Relaxed structures: SrO2

Biaxial strain was applied to SrO2 in the (001) plane. Positive strain is tensile. The atoms and the rest of the lattice relaxed, so that the only stress is the imposed one.

SrO2 (Cmcm), -1% biaxial strain in the (001) plane, relaxed in r2SCAN (our DFT code) (doubtful: two programs disagree under PBEsol):
{"group": "Cmcm", "cell": {"a": 5.125, "b": 8.155, "c": 4.913}, "sites": [["O", "8g", 0.1456, 0.1335, 0.75], ["Sr", "4c", 0, 0.1613, 0.25]]}

SrO2 (Cmcm), -1% biaxial strain in the (001) plane, relaxed in PBEsol (our DFT code) (doubtful: two programs disagree under PBEsol):
{"group": "Cmcm", "cell": {"a": 5.107, "b": 8.069, "c": 4.879}, "sites": [["O", "8g", 0.1451, 0.1336, 0.25], ["Sr", "4c", 0, 0.1621, 0.75]]}

SrO2 (Cmcm), -1% biaxial strain in the (001) plane, relaxed in r2SCAN+D3(BJ) (our DFT code):
{"group": "Cmcm", "cell": {"a": 4.987, "b": 8.269, "c": 4.9}, "sites": [["O", "8g", 0.1496, 0.1322, 0.25], ["Sr", "4c", 0, 0.1578, 0.75]]}

SrO2 (Cmcm), -1% biaxial strain in the (001) plane, relaxed in OFR2 (VASP):
{"group": "Cmcm", "cell": {"a": 4.965, "b": 8.302, "c": 4.89}, "sites": [["O", "8g", 0.1526, 0.1314, 0.75], ["Sr", "4c", 0, 0.1569, 0.25]]}

SrO2 (Cmcm), +1% biaxial strain in the (001) plane, relaxed in r2SCAN (our DFT code) (doubtful: two programs disagree under PBEsol):
{"group": "Cmcm", "cell": {"a": 5.229, "b": 8.32, "c": 4.874}, "sites": [["O", "8g", 0.1434, 0.1335, 0.75], ["Sr", "4c", 0, 0.1608, 0.25]]}

SrO2 (Cmcm), +1% biaxial strain in the (001) plane, relaxed in PBEsol (our DFT code) (doubtful: two programs disagree under PBEsol):
{"group": "Cmcm", "cell": {"a": 5.21, "b": 8.232, "c": 4.84}, "sites": [["O", "8g", 0.1429, 0.1335, 0.25], ["Sr", "4c", 0, 0.1615, 0.75]]}

SrO2 (Cmcm), +1% biaxial strain in the (001) plane, relaxed in r2SCAN+D3(BJ) (our DFT code):
{"group": "Cmcm", "cell": {"a": 5.088, "b": 8.436, "c": 4.863}, "sites": [["O", "8g", 0.1474, 0.1323, 0.25], ["Sr", "4c", 0, 0.1575, 0.75]]}

SrO2 (Cmcm), +1% biaxial strain in the (001) plane, relaxed in OFR2 (VASP):
{"group": "Cmcm", "cell": {"a": 5.066, "b": 8.47, "c": 4.853}, "sites": [["O", "8g", 0.1503, 0.1315, 0.75], ["Sr", "4c", 0, 0.1567, 0.25]]}

SrO2 (Cmcm), +2% biaxial strain in the (001) plane, relaxed in r2SCAN (our DFT code):
{"group": "Cmcm", "cell": {"a": 5.281, "b": 8.402, "c": 4.856}, "sites": [["O", "8g", 0.1423, 0.1335, 0.25], ["Sr", "4c", 0, 0.1605, 0.75]]}

SrO2 (Cmcm), +2% biaxial strain in the (001) plane, relaxed in PBEsol (our DFT code):
{"group": "Cmcm", "cell": {"a": 5.261, "b": 8.313, "c": 4.822}, "sites": [["O", "8g", 0.1418, 0.1335, 0.75], ["Sr", "4c", 0, 0.1611, 0.25]]}

SrO2 (Cmcm), +2% biaxial strain in the (001) plane, relaxed in r2SCAN+D3(BJ) (our DFT code):
{"group": "Cmcm", "cell": {"a": 5.138, "b": 8.519, "c": 4.846}, "sites": [["O", "8g", 0.1462, 0.1323, 0.75], ["Sr", "4c", 0, 0.1574, 0.25]]}

SrO2 (Cmcm), +2% biaxial strain in the (001) plane, relaxed in OFR2 (VASP):
{"group": "Cmcm", "cell": {"a": 5.116, "b": 8.554, "c": 4.835}, "sites": [["O", "8g", 0.1491, 0.1315, 0.25], ["Sr", "4c", 0, 0.1565, 0.75]]}

SrO2 (Cmcm), +2% biaxial strain in the (001) plane, other dimensions held, relaxed in r2SCAN (our DFT code):
{"group": "Cmcm", "cell": {"a": 5.281, "b": 8.402, "c": 4.893}, "sites": [["O", "8g", 0.1423, 0.1339, 0.25], ["Sr", "4c", 0, 0.1599, 0.75]]}

SrO2 (Cmcm), +2% biaxial strain in the (001) plane, other dimensions held, relaxed in PBEsol (our DFT code):
{"group": "Cmcm", "cell": {"a": 5.261, "b": 8.313, "c": 4.859}, "sites": [["O", "8g", 0.1418, 0.1339, 0.75], ["Sr", "4c", 0, 0.1605, 0.25]]}

SrO2 (Cmcm), +2% biaxial strain in the (001) plane, other dimensions held, relaxed in r2SCAN+D3(BJ) (our DFT code):
{"group": "Cmcm", "cell": {"a": 5.138, "b": 8.519, "c": 4.882}, "sites": [["O", "8g", 0.1462, 0.1327, 0.75], ["Sr", "4c", 0, 0.1569, 0.25]]}

SrO2 (Cmcm), +2% biaxial strain in the (001) plane, other dimensions held, relaxed in OFR2 (VASP):
{"group": "Cmcm", "cell": {"a": 5.116, "b": 8.554, "c": 4.871}, "sites": [["O", "8g", 0.1491, 0.1319, 0.25], ["Sr", "4c", 0, 0.156, 0.75]]}
